Relaxed structures: Co3Si

In Co3Si, one Si atom in 8 was replaced by Al or Ge. All runs used one cell of 32 atoms, in which the atoms and the lattice relaxed.

Co3Si (Fm-3m), spin-polarized, relaxed in HSE06:
{"group": "Fm-3m", "cell": {"a": 5.59}, "sites": [["Co", "4a", 0, 0, 0], ["Co", "8c", 0.25, 0.25, 0.25], ["Si", "4b", 0, 0, 0.5]]}

Al substituting for Si in Co3Si (Fm-3m), 1 in 8, spin-polarized, relaxed in PBEsol:
{"group": "Fm-3m", "cell": {"a": 11.036}, "sites": [["Al", "4b", 0, 0, 0.5], ["Co", "8c", 0.25, 0.25, 0.25], ["Co", "24e", 0, 0, 0.2543], ["Co", "32f", 0.1236, 0.1236, 0.1236], ["Co", "32f", 0.1286, 0.1286, 0.3714], ["Si", "4a", 0, 0, 0], ["Si", "24d", 0, 0.25, 0.25]]}

Al substituting for Si in Co3Si (Fm-3m), 1 in 8, spin-polarized, relaxed in r2SCAN:
{"group": "Fm-3m", "cell": {"a": 11.123}, "sites": [["Al", "4b", 0, 0, 0.5], ["Co", "8c", 0.25, 0.25, 0.25], ["Co", "24e", 0, 0, 0.2511], ["Co", "32f", 0.1244, 0.1244, 0.1244], ["Co", "32f", 0.127, 0.127, 0.373], ["Si", "4a", 0, 0, 0], ["Si", "24d", 0, 0.25, 0.25]]}

Al substituting for Si in Co3Si (Fm-3m), 1 in 8, spin-polarized, relaxed in HSE06:
{"group": "Fm-3m", "cell": {"a": 11.161}, "sites": [["Al", "4b", 0, 0, 0.5], ["Co", "8c", 0.25, 0.25, 0.25], ["Co", "24e", 0, 0, 0.2504], ["Co", "32f", 0.1239, 0.1239, 0.1239], ["Co", "32f", 0.126, 0.126, 0.374], ["Si", "4a", 0, 0, 0], ["Si", "24d", 0, 0.25, 0.25]]}

Ge substituting for Si in Co3Si (Fm-3m), 1 in 8, spin-polarized, relaxed in PBEsol:
{"group": "Fm-3m", "cell": {"a": 11.04}, "sites": [["Co", "8c", 0.25, 0.25, 0.25], ["Co", "24e", 0, 0, 0.2498], ["Co", "32f", 0.1247, 0.1247, 0.1247], ["Co", "32f", 0.1268, 0.1268, 0.3732], ["Ge", "4b", 0, 0, 0.5], ["Si", "4a", 0, 0, 0], ["Si", "24d", 0, 0.25, 0.25]]}

Ge substituting for Si in Co3Si (Fm-3m), 1 in 8, spin-polarized, relaxed in r2SCAN:
{"group": "Fm-3m", "cell": {"a": 11.115}, "sites": [["Co", "8c", 0.25, 0.25, 0.25], ["Co", "24e", 0, 0, 0.2489], ["Co", "32f", 0.1249, 0.1249, 0.1249], ["Co", "32f", 0.1265, 0.1265, 0.3735], ["Ge", "4b", 0, 0, 0.5], ["Si", "4a", 0, 0, 0], ["Si", "24d", 0, 0.25, 0.25]]}
